Relaxed structures: Te

One point defect at a time was put into pure Te: Te vacancy; H interstitial. The perfect cell has 27 atoms. Its lattice was held, and the atoms relaxed.

A neutral Te vacancy in Te (P3121), 27-atom cell, relaxed in PBE (VASP):
{"group": "C2", "cell": {"a": 14.253, "b": 13.538, "c": 9.829, "beta": 94.07}, "sites": [["Te", "2b", 0, 0.3413, 0.5], ["Te", "2b", 0, 0.6888, 0.5], ["Te", "4c", 0.0641, 0.8257, 0.3035], ["Te", "4c", 0.0644, 0.4851, 0.3022], ["Te", "4c", 0.0683, 0.1494, 0.3022], ["Te", "4c", 0.0984, 0.9971, 0.04], ["Te", "4c", 0.099, 0.6583, 0.0371], ["Te", "4c", 0.1, 0.3269, 0.0335], ["Te", "4c", 0.1641, 0.5188, 0.8394], ["Te", "4c", 0.166, 0.1895, 0.8326], ["Te", "4c", 0.1692, 0.8568, 0.8342], ["Te", "4c", 0.2361, 0.3237, 0.6332], ["Te", "4c", 0.2367, 0.6573, 0.6388], ["Te", "4c", 0.2368, 0.9884, 0.6335]]}

A neutral H interstitial in Te (P3121), 27-atom cell, relaxed in PBE (VASP):
28
Lattice="-6.769 -5.9596 3.9081 -6.769 5.9596 -3.9081 0 -5.9596 -7.8162" pbc="T T T"
Te -5.847 -1.69 -10.49
Te -10.222 -3.957 -7.866
Te -5.677 -3.921 -7.833
Te -8.406 -1.977 -6.818
Te -3.828 -1.957 -6.687
Te -1.629 -5.949 -4.997
Te -6.228 -0.015 -4.955
Te -6.192 -5.947 -4.933
Te -10.514 -5.879 -4.845
Te -8.321 1.716 -4.102
Te -3.518 -3.99 -3.978
Te -8.023 -9.94 -3.939
Te -12.494 -3.959 -3.902
Te -8.009 -3.96 -3.895
H -7.086 2.993 -3.384
Te -10.703 -1.975 -2.868
Te -6.137 -1.953 -2.85
Te -1.671 -2.026 -2.852
Te -6.182 -7.933 -2.841
Te -4.107 -6.014 -1.147
Te -8.418 0.015 -1.1
Te -3.914 0.013 -1.062
Te -8.452 -5.947 -1.018
Te -12.924 0.041 -1.005
Te -5.855 -3.977 -0.041
Te -10.255 -3.907 0.008
Te -3.938 -2.013 0.987
Te -8.356 -1.944 1.045
